Relaxed structures: HfTi2NiSi4

Biaxial strain was applied to HfTi2NiSi4 in the (100) plane. Positive strain is tensile. Indices refer to the conventional cell of the ordered crystal (Pm). The atoms and the rest of the lattice relaxed, so that the only stress is the imposed one.

HfTi2NiSi4 (Pm), relaxed in r2SCAN (VASP):
{"group": "Pm", "cell": {"a": 4.915, "b": 3.694, "c": 6.789, "beta": 99.71}, "sites": [["Hf", "1b", 0.2704, 0.5, 0.3176], ["Ni", "1a", 0.9576, 0, 0.0653], ["Si", "1a", 0.0911, 0, 0.55], ["Si", "1a", 0.4229, 0, 0.059], ["Si", "1b", 0.7047, 0.5, 0.997], ["Si", "1b", 0.7899, 0.5, 0.4768], ["Ti", "1a", 0.6094, 0, 0.7076], ["Ti", "1b", 0.1541, 0.5, 0.8268]]}

HfTi2NiSi4 (Pm), -0.75% biaxial strain in the (100) plane, relaxed in r2SCAN (VASP):
{"group": "Pm", "cell": {"a": 4.945, "b": 3.666, "c": 6.736, "beta": 99.58}, "sites": [["Hf", "1b", 0.274, 0.5, 0.3189], ["Ni", "1a", 0.958, 0, 0.0664], ["Si", "1a", 0.0908, 0, 0.55], ["Si", "1a", 0.4211, 0, 0.0589], ["Si", "1b", 0.7036, 0.5, 0.9979], ["Si", "1b", 0.791, 0.5, 0.4742], ["Ti", "1a", 0.6084, 0, 0.7064], ["Ti", "1b", 0.1531, 0.5, 0.8272]]}

HfTi2NiSi4 (Pm), -0.75% biaxial strain in the (100) plane, relaxed in PBEsol (VASP):
{"group": "Pm", "cell": {"a": 4.971, "b": 3.708, "c": 6.462, "beta": 100.53}, "sites": [["Hf", "1b", 0.2718, 0.5, 0.3183], ["Ni", "1a", 0.9588, 0, 0.0816], ["Si", "1a", 0.0869, 0, 0.5456], ["Si", "1a", 0.4215, 0, 0.0585], ["Si", "1b", 0.7097, 0.5, 0.0021], ["Si", "1b", 0.7864, 0.5, 0.4652], ["Ti", "1a", 0.61, 0, 0.7033], ["Ti", "1b", 0.1549, 0.5, 0.8255]]}

HfTi2NiSi4 (Pm), +0.75% biaxial strain in the (100) plane, relaxed in r2SCAN (VASP):
{"group": "Pm", "cell": {"a": 4.889, "b": 3.721, "c": 6.838, "beta": 99.87}, "sites": [["Hf", "1b", 0.2668, 0.5, 0.3165], ["Ni", "1a", 0.9574, 0, 0.0645], ["Si", "1a", 0.0912, 0, 0.5501], ["Si", "1a", 0.4247, 0, 0.059], ["Si", "1b", 0.7057, 0.5, 0.9959], ["Si", "1b", 0.7889, 0.5, 0.4788], ["Ti", "1a", 0.6104, 0, 0.7088], ["Ti", "1b", 0.1548, 0.5, 0.8264]]}

HfTi2NiSi4 (Pm), +0.75% biaxial strain in the (100) plane, relaxed in PBEsol (VASP):
{"group": "Pm", "cell": {"a": 4.915, "b": 3.764, "c": 6.56, "beta": 100.68}, "sites": [["Hf", "1b", 0.2661, 0.5, 0.3157], ["Ni", "1a", 0.9575, 0, 0.0793], ["Si", "1a", 0.0879, 0, 0.5455], ["Si", "1a", 0.4238, 0, 0.0584], ["Si", "1b", 0.7108, 0.5, 0.0005], ["Si", "1b", 0.7852, 0.5, 0.4706], ["Ti", "1a", 0.6119, 0, 0.7055], ["Ti", "1b", 0.1569, 0.5, 0.8245]]}

HfTi2NiSi4 (Pm), +1.5% biaxial strain in the (100) plane, relaxed in r2SCAN (VASP):
{"group": "Pm", "cell": {"a": 4.862, "b": 3.749, "c": 6.889, "beta": 100.01}, "sites": [["Hf", "1b", 0.2634, 0.5, 0.3153], ["Ni", "1a", 0.9572, 0, 0.064], ["Si", "1a", 0.0914, 0, 0.55], ["Si", "1a", 0.4263, 0, 0.0588], ["Si", "1b", 0.7067, 0.5, 0.995], ["Si", "1b", 0.7879, 0.5, 0.4809], ["Ti", "1a", 0.6116, 0, 0.7102], ["Ti", "1b", 0.1554, 0.5, 0.8258]]}

HfTi2NiSi4 (Pm), +1.5% biaxial strain in the (100) plane, relaxed in PBEsol (VASP):
{"group": "Pm", "cell": {"a": 4.888, "b": 3.792, "c": 6.609, "beta": 100.73}, "sites": [["Hf", "1b", 0.2636, 0.5, 0.3144], ["Ni", "1a", 0.9567, 0, 0.0786], ["Si", "1a", 0.0885, 0, 0.5453], ["Si", "1a", 0.4246, 0, 0.058], ["Si", "1b", 0.7111, 0.5, 0.9998], ["Si", "1b", 0.7847, 0.5, 0.4732], ["Ti", "1a", 0.6131, 0, 0.7068], ["Ti", "1b", 0.1575, 0.5, 0.8238]]}

HfTi2NiSi4 (Pm), +1.5% biaxial strain in the (100) plane, other dimensions held, relaxed in r2SCAN (VASP):
{"group": "Pm", "cell": {"a": 4.919, "b": 3.749, "c": 6.889, "beta": 99.88}, "sites": [["Hf", "1b", 0.2664, 0.5, 0.3167], ["Ni", "1a", 0.9572, 0, 0.0617], ["Si", "1a", 0.0915, 0, 0.5506], ["Si", "1a", 0.4242, 0, 0.059], ["Si", "1b", 0.7058, 0.5, 0.9951], ["Si", "1b", 0.7896, 0.5, 0.4802], ["Ti", "1a", 0.6103, 0, 0.7095], ["Ti", "1b", 0.1551, 0.5, 0.8271]]}

HfTi2NiSi4 (Pm), +1.5% biaxial strain in the (100) plane, other dimensions held, relaxed in PBEsol (VASP):
{"group": "Pm", "cell": {"a": 4.945, "b": 3.792, "c": 6.609, "beta": 100.78}, "sites": [["Hf", "1b", 0.2651, 0.5, 0.3157], ["Ni", "1a", 0.9576, 0, 0.0772], ["Si", "1a", 0.0882, 0, 0.5458], ["Si", "1a", 0.4231, 0, 0.0581], ["Si", "1b", 0.7115, 0.5, 0.0002], ["Si", "1b", 0.7853, 0.5, 0.4719], ["Ti", "1a", 0.612, 0, 0.7061], ["Ti", "1b", 0.1572, 0.5, 0.8249]]}
